MgZnGeO4 (C2/m)

The starting structure is that of Mg2SiO4 (P-3m1), with half of the Mg replaced by Zn and Si replaced by Ge in one ordered arrangement.

How was it computed?
PBE: plane-wave DFT (VASP), gave the structure
MACE-MPA-0: machine-learned potential, relaxed for itself

Computing times, on virtual CPUs of a shared server
Method | k-points | One run
PBE (VASP) | 5×5×5 | not given
r2SCAN (VASP) | 5×5×5 | not given
HSE06@PBE (GPAW) | 3×3×3 | 4.8 min on 4 CPUs
MACE-MPA-0 | n/a | under 1 s on 1 CPU
One run is the wall time to compute the 14-atom cell from scratch, at fixed geometry with those k-points, plus any analysis of its bands, orbitals and charges, which differs between methods.

Where are the atoms?
data_MgZnGeO4
_symmetry_space_group_name_H-M 'C2/m'
_symmetry_Int_Tables_number 12
_cell_length_a 10.527
_cell_length_b 6.097
_cell_length_c 5.029
_cell_angle_alpha 90
_cell_angle_beta 90.02
_cell_angle_gamma 90
loop_
_atom_site_label
_atom_site_fract_x
_atom_site_fract_y
_atom_site_fract_z
O1 0.3303 0 0.2876
O2 0.0926 0.2713 0.2275
O3 0.1825 0 0.7648
Mg1 0.25 0.25 0.5
Zn1 0 0.5 0.5
Zn2 0 0 0
Ge1 0.6674 0 0.0617

Mg has 6 O at 2.04 to 2.15 Å; Zn has 6 O at 2.08 to 2.26 Å; Ge has 4 O at 1.76 to 1.81 Å.

What does the calculation predict?
Formation energy (eV/atom): PBE gives −1.864, MACE-MPA-0 gives −2.009
Mean static permittivity: PBE gives 13.8
Bulk modulus (GPa): PBE gives 112, MACE-MPA-0 gives 109
Mean electronic permittivity: PBE gives 3.68
Shear modulus (GPa): PBE gives 32, MACE-MPA-0 gives 23

What is known of its stability?
At 0 K, PBE finds no imaginary vibration at the zone centre.